Relaxed structures: CuInSn

One point defect at a time was put into CuInSn: Cu vacancy; H interstitial. The perfect cell has 24 atoms. Its lattice was held, and the atoms relaxed.

A neutral Cu vacancy in CuInSn (R-3m), 24-atom cell, relaxed in r2SCAN:
{"group": "R3m", "cell": {"a": 8.987, "c": 21.996}, "sites": [["Cu", "3a", 0, 0, 0.2474], ["Cu", "9b", 0.001, 0.5005, 0.2485], ["Cu", "9b", 0.1672, 0.3343, 0.0852], ["In", "3a", 0, 0, 0.3744], ["In", "3a", 0, 0, 0.6301], ["In", "9b", 0.0004, 0.5002, 0.6271], ["In", "9b", 0.0068, 0.5034, 0.3741], ["Sn", "3a", 0, 0, 0.1219], ["Sn", "3a", 0, 0, 0.8755], ["Sn", "9b", 0.1679, 0.3359, 0.2096], ["Sn", "9b", 0.1721, 0.3442, 0.4553]]}

A neutral Cu vacancy in CuInSn (R-3m), 24-atom cell, relaxed in PBEsol:
{"group": "R3m", "cell": {"a": 8.934, "c": 21.888}, "sites": [["Cu", "3a", 0, 0, 0.7523], ["Cu", "9b", 0.0011, 0.5006, 0.2482], ["Cu", "9b", 0.1671, 0.3342, 0.0848], ["In", "3a", 0, 0, 0.3692], ["In", "3a", 0, 0, 0.6253], ["In", "9b", 0.0001, 0.5001, 0.373], ["In", "9b", 0.1696, 0.3392, 0.9595], ["Sn", "3a", 0, 0, 0.1244], ["Sn", "3a", 0, 0, 0.8777], ["Sn", "9b", 0.0031, 0.5015, 0.1238], ["Sn", "9b", 0.0128, 0.5064, 0.8783]]}

A neutral H interstitial in CuInSn (R-3m), 24-atom cell, relaxed in r2SCAN:
25
Lattice="8.9866 0 0 -4.4933 -7.7826 0 4.4933 2.5942 -7.3321" pbc="T T T"
In 4.5 -2.535 -6.466
In 8.935 -2.539 -6.46
In 11.211 1.359 -6.476
In 6.714 1.305 -6.269
Cu 6.716 -3.834 -5.489
Cu 4.468 0.047 -5.512
Cu 8.97 0.043 -5.485
Cu 2.22 -3.796 -5.417
Sn -0.039 -5.117 -4.657
Sn 4.486 -5.12 -4.654
Sn 2.232 -1.211 -4.657
Sn 6.724 -1.261 -4.593
Sn 4.498 0.074 -2.765
Sn 2.237 -3.845 -2.688
Sn 6.734 -3.778 -2.736
Sn 8.989 0.066 -2.72
Cu -0.016 -5.134 -1.907
Cu 4.484 -5.143 -1.914
Cu 2.25 -1.275 -1.941
Cu 6.728 -1.204 -1.853
In 2.23 -6.417 -0.896
In 4.5 -2.566 -0.892
In -0.004 -2.534 -0.895
In -2.272 -6.181 -0.839
H 2.59 -0.367 -0.676

A neutral H interstitial in CuInSn (R-3m), 24-atom cell, relaxed in PBEsol:
25
Lattice="8.9339 0 0 -4.467 -7.737 0 4.467 2.579 -7.2961" pbc="T T T"
In 4.441 -2.511 -6.44
In 8.869 -2.518 -6.428
In 11.127 1.359 -6.443
In 6.643 1.324 -6.275
Cu 6.65 -3.807 -5.462
Cu 4.418 0.057 -5.485
Cu 2.183 -3.781 -5.416
Cu 8.902 0.052 -5.438
Sn -0.063 -5.075 -4.621
Sn 4.434 -5.087 -4.62
Sn 2.204 -1.21 -4.622
Sn 6.668 -1.248 -4.594
Sn 4.479 0.093 -2.766
Sn 2.209 -3.8 -2.682
Sn 6.682 -3.771 -2.718
Sn 8.921 0.072 -2.687
Cu -0.028 -5.088 -1.878
Cu 4.435 -5.098 -1.894
Cu 2.224 -1.233 -1.892
Cu 6.671 -1.202 -1.854
In 2.201 -6.374 -0.885
In 4.484 -2.561 -0.871
In -0.019 -2.502 -0.881
In -2.284 -6.224 -0.848
H 2.989 -0.473 -0.721
